Relaxed structures: HfZrCTe

In HfZrCTe, one Te atom in 8 was replaced by P or I. All runs used one cell of 32 atoms, in which the atoms and the lattice relaxed.

HfZrCTe (P63mc), relaxed in r2SCAN+D3(BJ):
{"group": "P6_3mc", "cell": {"a": 3.523, "c": 13.135}, "sites": [["C", "2a", 0, 0, 0.4158], ["Hf", "2b", "1/3", "2/3", 0.0004], ["Te", "2b", "1/3", "2/3", 0.6605], ["Zr", "2b", "1/3", "2/3", 0.3235]]}

HfZrCTe (P63mc), relaxed in HSE06:
{"group": "P6_3mc", "cell": {"a": 3.52, "c": 13.166}, "sites": [["C", "2a", 0, 0, 0.0849], ["Hf", "2b", "1/3", "2/3", 0.4995], ["Te", "2b", "1/3", "2/3", 0.8389], ["Zr", "2b", "1/3", "2/3", 0.1765]]}

P substituting for Te in HfZrCTe (P63mc), 1 in 8, relaxed in r2SCAN:
{"group": "P3m1", "cell": {"a": 7.053, "c": 13.053}, "sites": [["C", "1b", "1/3", "2/3", 0.4211], ["C", "1b", "1/3", "2/3", 0.9106], ["C", "3d", 0.3324, 0.1662, 0.9132], ["C", "3d", 0.3326, 0.1663, 0.4182], ["Hf", "1a", 0, 0, 0.9994], ["Hf", "1c", "2/3", "1/3", 0.5018], ["Hf", "3d", 0.0025, 0.5013, 0.9977], ["Hf", "3d", 0.1601, 0.3203, 0.5078], ["P", "1a", 0, 0, 0.6593], ["Te", "1c", "2/3", "1/3", 0.1605], ["Te", "3d", 0.167, 0.3339, 0.1605], ["Te", "3d", 0.5014, 0.0028, 0.6608], ["Zr", "1a", 0, 0, 0.3242], ["Zr", "1c", "2/3", "1/3", 0.8221], ["Zr", "3d", 0.0026, 0.5013, 0.3262], ["Zr", "3d", 0.1606, 0.3212, 0.8163]]}

P substituting for Te in HfZrCTe (P63mc), 1 in 8, relaxed in PBEsol:
{"group": "P3m1", "cell": {"a": 6.962, "c": 12.992}, "sites": [["C", "1b", "1/3", "2/3", 0.4209], ["C", "1b", "1/3", "2/3", 0.9099], ["C", "3d", 0.3322, 0.1661, 0.9129], ["C", "3d", 0.3323, 0.1662, 0.4177], ["Hf", "1a", 0, 0, 0.0001], ["Hf", "1c", "2/3", "1/3", 0.5022], ["Hf", "3d", 0.0026, 0.5013, 0.9983], ["Hf", "3d", 0.1607, 0.3213, 0.5081], ["P", "1a", 0, 0, 0.6599], ["Te", "1c", "2/3", "1/3", 0.1608], ["Te", "3d", 0.167, 0.334, 0.1609], ["Te", "3d", 0.5015, 0.0029, 0.6611], ["Zr", "1a", 0, 0, 0.3237], ["Zr", "1c", "2/3", "1/3", 0.8219], ["Zr", "3d", 0.0026, 0.5013, 0.3257], ["Zr", "3d", 0.161, 0.322, 0.8161]]}

P substituting for Te in HfZrCTe (P63mc), 1 in 8, relaxed in r2SCAN+D3(BJ):
{"group": "P3m1", "cell": {"a": 7.018, "c": 13.003}, "sites": [["C", "1b", "1/3", "2/3", 0.4212], ["C", "1b", "1/3", "2/3", 0.9105], ["C", "3d", 0.3323, 0.1662, 0.9132], ["C", "3d", 0.3325, 0.1663, 0.4181], ["Hf", "1a", 0, 0, 0.9997], ["Hf", "1c", "2/3", "1/3", 0.502], ["Hf", "3d", 0.0024, 0.5012, 0.9981], ["Hf", "3d", 0.1603, 0.3206, 0.508], ["P", "1a", 0, 0, 0.6594], ["Te", "1c", "2/3", "1/3", 0.1606], ["Te", "3d", 0.167, 0.3339, 0.1605], ["Te", "3d", 0.5014, 0.0027, 0.6608], ["Zr", "1a", 0, 0, 0.3239], ["Zr", "1c", "2/3", "1/3", 0.822], ["Zr", "3d", 0.0025, 0.5013, 0.3259], ["Zr", "3d", 0.1607, 0.3214, 0.8162]]}

P substituting for Te in HfZrCTe (P63mc), 1 in 8, relaxed in HSE06:
{"group": "P3m1", "cell": {"a": 7.013, "c": 13.035}, "sites": [["C", "1b", "1/3", "2/3", 0.4204], ["C", "1b", "1/3", "2/3", 0.9098], ["C", "3d", 0.3322, 0.1661, 0.9125], ["C", "3d", 0.3324, 0.1662, 0.4175], ["Hf", "1a", 0, 0, 0.9998], ["Hf", "1c", "2/3", "1/3", 0.5021], ["Hf", "3d", 0.0024, 0.5012, 0.9981], ["Hf", "3d", 0.1606, 0.3212, 0.508], ["P", "1a", 0, 0, 0.6602], ["Te", "1c", "2/3", "1/3", 0.161], ["Te", "3d", 0.167, 0.3339, 0.1611], ["Te", "3d", 0.5014, 0.0029, 0.6614], ["Zr", "1a", 0, 0, 0.324], ["Zr", "1c", "2/3", "1/3", 0.822], ["Zr", "3d", 0.0024, 0.5012, 0.3259], ["Zr", "3d", 0.1608, 0.3216, 0.8163]]}

I substituting for Te in HfZrCTe (P63mc), 1 in 8, relaxed in r2SCAN:
{"group": "P3m1", "cell": {"a": 7.088, "c": 13.222}, "sites": [["C", "1b", "1/3", "2/3", 0.4145], ["C", "1b", "1/3", "2/3", 0.9172], ["C", "3d", 0.3335, 0.1667, 0.4155], ["C", "3d", 0.3338, 0.1669, 0.9163], ["Hf", "1a", 0, 0, 0.9999], ["Hf", "1c", "2/3", "1/3", 0.4992], ["Hf", "3d", 0.1691, 0.3381, 0.4971], ["Hf", "3d", 0.5004, 0.0007, 0.0007], ["I", "1a", 0, 0, 0.6605], ["Te", "1c", "2/3", "1/3", 0.1606], ["Te", "3d", 0.0009, 0.5005, 0.6603], ["Te", "3d", 0.1665, 0.333, 0.1605], ["Zr", "1a", 0, 0, 0.3241], ["Zr", "1c", "2/3", "1/3", 0.8246], ["Zr", "3d", 0.1689, 0.3379, 0.8267], ["Zr", "3d", 0.5004, 0.0007, 0.3232]]}

I substituting for Te in HfZrCTe (P63mc), 1 in 8, relaxed in PBEsol:
{"group": "P3m1", "cell": {"a": 6.992, "c": 13.147}, "sites": [["C", "1b", "1/3", "2/3", 0.4143], ["C", "1b", "1/3", "2/3", 0.9165], ["C", "3d", 0.3337, 0.1669, 0.415], ["C", "3d", 0.3339, 0.1669, 0.9158], ["Hf", "1a", 0, 0, 0.0005], ["Hf", "1c", "2/3", "1/3", 0.5001], ["Hf", "3d", 0.1685, 0.337, 0.4983], ["Hf", "3d", 0.5003, 0.0006, 0.001], ["I", "1a", 0, 0, 0.6607], ["Te", "1c", "2/3", "1/3", 0.1609], ["Te", "3d", 0.0009, 0.5004, 0.6607], ["Te", "3d", 0.1665, 0.333, 0.1609], ["Zr", "1a", 0, 0, 0.3237], ["Zr", "1c", "2/3", "1/3", 0.8239], ["Zr", "3d", 0.1684, 0.3367, 0.8256], ["Zr", "3d", 0.5003, 0.0006, 0.323]]}

I substituting for Te in HfZrCTe (P63mc), 1 in 8, relaxed in r2SCAN+D3(BJ):
{"group": "P3m1", "cell": {"a": 7.053, "c": 13.165}, "sites": [["C", "1b", "1/3", "2/3", 0.4146], ["C", "1b", "1/3", "2/3", 0.917], ["C", "3d", 0.3335, 0.1668, 0.4154], ["C", "3d", 0.3338, 0.1669, 0.9163], ["Hf", "1a", 0, 0, 0.0002], ["Hf", "1c", "2/3", "1/3", 0.4996], ["Hf", "3d", 0.1689, 0.3378, 0.4975], ["Hf", "3d", 0.5003, 0.0006, 0.0009], ["I", "1a", 0, 0, 0.6605], ["Te", "1c", "2/3", "1/3", 0.1606], ["Te", "3d", 0.0009, 0.5005, 0.6604], ["Te", "3d", 0.1665, 0.333, 0.1606], ["Zr", "1a", 0, 0, 0.3238], ["Zr", "1c", "2/3", "1/3", 0.8243], ["Zr", "3d", 0.1687, 0.3374, 0.8262], ["Zr", "3d", 0.5004, 0.0007, 0.323]]}

I substituting for Te in HfZrCTe (P63mc), 1 in 8, relaxed in HSE06:
{"group": "P3m1", "cell": {"a": 7.048, "c": 13.195}, "sites": [["C", "1b", "1/3", "2/3", 0.4138], ["C", "1b", "1/3", "2/3", 0.9164], ["C", "3d", 0.3336, 0.1668, 0.4146], ["C", "3d", 0.3338, 0.1669, 0.9157], ["Hf", "1a", 0, 0, 0.0004], ["Hf", "1c", "2/3", "1/3", 0.4996], ["Hf", "3d", 0.1688, 0.3376, 0.4976], ["Hf", "3d", 0.5003, 0.0007, 0.0011], ["I", "1a", 0, 0, 0.6611], ["Te", "1c", "2/3", "1/3", 0.1612], ["Te", "3d", 0.0009, 0.5005, 0.6609], ["Te", "3d", 0.1665, 0.333, 0.1611], ["Zr", "1a", 0, 0, 0.3238], ["Zr", "1c", "2/3", "1/3", 0.8244], ["Zr", "3d", 0.1687, 0.3374, 0.8264], ["Zr", "3d", 0.5003, 0.0007, 0.323]]}
